Tetragonal Rb4Cl2HI from first principles

This crystal was modelled from Rb4Cl2BrI (I4/mmm) by replacing Br by H.

HSE06: hybrid DFT (our DFT code), gave the structure
r2SCAN: meta-GGA DFT (our DFT code), relaxed for itself
r2SCAN+SOC: meta-GGA DFT (our DFT code), relaxed for itself

Computing times, on virtual CPUs of a shared AMD EPYC server
Method | k-points | One run
HSE06 (our DFT code) | 5×5×5 | 60 s on 8 CPUs
r2SCAN (our DFT code) | 5×5×5 | 47 s on 1 CPU
r2SCAN+SOC (our DFT code) | 5×5×5 | 70 s on 2 CPUs
MN15-L (VASP) | 5×5×5 | not given
DSH (our DFT code) | 3×3×3 | 96 s on 2 CPUs
One run is the wall time to compute the 8-atom cell from scratch, at fixed geometry with those k-points, plus any analysis of its bands, orbitals and charges, which differs between methods. One run of DSH (our DFT code) leaves out the run for its permittivity.

The formation energy's elemental references include the I2 molecule.

The crystal is tetragonal (I4/mmm). Its primitive cell in POSCAR format:
Rb4Cl2HI
1.0
3.4514 -3.4514 6.6083
-3.4514 3.4514 6.6083
-3.4514 -3.4514 -6.6083
Cl H Rb I
2 1 4 1
Direct
0.75 0.25 0.5
0.25 0.75 0.5
0.5 0.5 0
0.5 0 0.5
0 0.5 0.5
0.279 0.279 0
0.721 0.721 0
0 0 0

Band gap (eV): HSE06 gives 4.37, r2SCAN gives 3.90, r2SCAN+SOC gives 3.90
Formation energy (eV/atom): HSE06 gives −1.469, r2SCAN gives −1.597, r2SCAN+SOC gives −1.594
Volume per atom (Å³): HSE06 gives 39.36, r2SCAN gives 38.75, r2SCAN+SOC gives 38.75
Harmonic-mean electron mass (m_e): r2SCAN gives 0.922, r2SCAN+SOC gives 0.923
Harmonic-mean hole mass (m_e): r2SCAN gives 3.51, r2SCAN+SOC gives 3.54

In HSE06 the gap is indirect. The hybrid DSH in our DFT code disagrees on the band gap, giving 6.42 eV. Local-orbital LDA in the program CP2K disagrees on the harmonic-mean hole mass, giving 1.85 m_e.

At 0 K, HSE06 finds it unstable, with imaginary vibration at the zone centre (down to 44i cm⁻¹).